Relaxed structures: Cs4ZnCl6

Hydrostatic pressure was applied to Cs4ZnCl6. The atoms and the lattice relaxed at each pressure.

Cs4ZnCl6 (Im-3m), at 1.5 GPa, relaxed in PBEsol (Quantum ESPRESSO):
{"group": "Im-3m", "cell": {"a": 9.276}, "sites": [["Cl", "12e", 0, 0, 0.2693], ["Cs", "8c", 0.25, 0.25, 0.25], ["Zn", "2a", 0, 0, 0]]}

Cs4ZnCl6 (Im-3m), at 3 GPa, relaxed in PBEsol (Quantum ESPRESSO):
{"group": "Im-3m", "cell": {"a": 9.063}, "sites": [["Cl", "12e", 0, 0, 0.2754], ["Cs", "8c", 0.25, 0.25, 0.25], ["Zn", "2a", 0, 0, 0]]}

Cs4ZnCl6 (Im-3m), at 4.5 GPa, relaxed in PBEsol (Quantum ESPRESSO):
{"group": "Im-3m", "cell": {"a": 8.9}, "sites": [["Cl", "12e", 0, 0, 0.2805], ["Cs", "8c", 0.25, 0.25, 0.25], ["Zn", "2a", 0, 0, 0]]}
